Computed properties of Cs2ThCl4IBr (Cm)

This crystal was built from Cs2ThCl4Br2 (C2/m) by replacing 50% of the Br by I in an ordered pattern.

Method
r2SCAN: meta-GGA DFT (our DFT code), gave the structure
HSE06: hybrid DFT (VASP), at the r2SCAN geometry
PBEsol: plane-wave DFT (our DFT code), relaxed for itself

Computing times, on virtual CPUs of a shared AMD EPYC server
Method | k-points | One run
r2SCAN (our DFT code) | 4×4×4 | 76 s on 1 CPU
PBEsol (our DFT code) | 4×4×4 | 42 s on 1 CPU
SCAN+rVV10 (VASP) | 4×4×4 | not given
r2SCAN+D3(BJ)+SOC (our DFT code) | 4×4×4 | 1.9 min on 2 CPUs
DD-r2SCANH (VASP) | 2×2×2 | not given
HSE06 (VASP) | 2×2×2 | not given
One run is the wall time to compute the 9-atom cell from scratch, at fixed geometry with those k-points, plus any analysis of its bands, orbitals and charges, which differs between methods. One run of DD-r2SCANH (VASP) leaves out the run for its permittivity.

Spin-orbit coupling is left out of the properties listed below, though the crystal holds I and Th. The formation energy's elemental references include the Br2 molecule and the I2 molecule.

Properties
Property | r2SCAN | HSE06 | PBEsol
Band gap (eV) | 4.31 | 5.22 | 3.99
Formation energy (eV/atom) | −2.333 | n/a | −2.077
Volume per atom (Å³) | 38.29 | n/a | 36.56
Bulk modulus (GPa) | n/a | n/a | 10

In r2SCAN the gap is direct; the valence edge is mainly I p; the conduction edge is mainly Th f. The hybrid DD-r2SCANH in the program VASP disagrees on the band gap, giving 6.84 eV.

Stability
At 0 K, r2SCAN finds a vibration that is very soft or unstable. Its r2SCAN energy of mixing from Cs2ThCl4Br2 and Cs2ThCl4I2 in the C2/m structure is +4 meV/atom.

Structure
The crystal is monoclinic (Cm). Its primitive cell in POSCAR format:
Cs2ThCl4IBr
1.0
7.0663 -3.8886 -0.0273
7.0663 3.8886 -0.0273
-0.1637 0 6.2719
Cl I Br Cs Th
4 1 1 2 1
Direct
0.817 0.3261 0.2452
0.1749 0.6759 0.756
0.6759 0.1749 0.756
0.3261 0.817 0.2452
0.1833 0.1833 0.7599
0.8217 0.8217 0.2293
0.352 0.352 0.2687
0.6532 0.6532 0.7316
0.9958 0.9958 0.008